Computed properties of HfNbCoSi2 (I-4m2)

HfNbCoSi2 was modelled from HfZrCoSi2 (I-4m2; itself made from Co2ZrSi2 by substitution) by replacing Zr by Nb.

Structure relaxed by PBEsol in the program VASP. Also run on that structure: the hybrid HSE06 (our DFT code). Relaxed separately: the machine-learned potential MACE-MPA-0 and r2SCAN (our DFT code).

Computing times, on virtual CPUs of a shared Intel Xeon server
Method | k-points | One run
PBEsol (VASP) | 10×10×10 | not given
r2SCAN (our DFT code) | 10×10×10 | 71 s on 1 CPU
HSE06 (our DFT code) | 8×8×8 | 1.8 min on 4 CPUs
MACE-MPA-0 | n/a | under 1 s on 1 CPU
PBEsol+DMFT (w2dynamics) | 12×12×12 | not given
One run is the wall time to compute the 5-atom cell from scratch, at fixed geometry with those k-points, plus any analysis of its bands, orbitals and charges, which differs between methods. DMFT's k-points and times are for primitive cells, which can have fewer atoms, and one run covers its bands and all the iterations of its loop.

A machine-learned potential finds that this structure, once disturbed, distorts and gains at least 328 meV per atom. The properties listed below are for a state with no moment on Co. HSE06 tends to make a metal's bands too wide and its moments too large, so a GGA is often nearer to measurement. The density of states is a broadened average over interpolated bands, and can be 20% or more from the value at the Fermi level itself.

The crystal is tetragonal (I-4m2). Its primitive cell in extended XYZ format, in Å:
5
Lattice="0 -3.5833 0 -3.5833 0 0 1.7917 -1.7917 -5.9521" pbc="T T T"
Si -1.792 -1.792 -1.146
Si 0 -3.583 -4.806
Co 0 -1.792 -2.976
Nb 0 0 0
Hf -1.792 -3.583 -2.976

Formation energy (eV/atom): PBEsol gives −0.244, MACE-MPA-0 gives −0.296, r2SCAN gives −0.127
Volume per atom (Å³): PBEsol gives 15.29, MACE-MPA-0 gives 15.57, r2SCAN gives 15.52
Density of states at E_F (states/eV per atom): PBEsol gives 1.07, HSE06 gives 0.84, r2SCAN gives 1.06
Highest phonon at Γ (cm⁻¹): MACE-MPA-0 gives 547, r2SCAN gives 528

It has no band gap in PBEsol, and the states at the Fermi level are mainly Co d and Nb d. It has none in HSE06 either. Dynamical mean-field theory (PBEsol+DMFT in w2dynamics; U = 7.3 eV and J = 0.88 eV on Co d; U = 3 eV and J = 0.48 eV on Nb d) describes the paramagnet at 600 K. Such results depend on U and J. The paramagnet is a Fermi liquid. It has a mass enhancement of 1.3 and no large unscreened d moment.

At 0 K, PBEsol in our DFT code finds it unstable, with imaginary vibration at the zone centre (down to 130i cm⁻¹).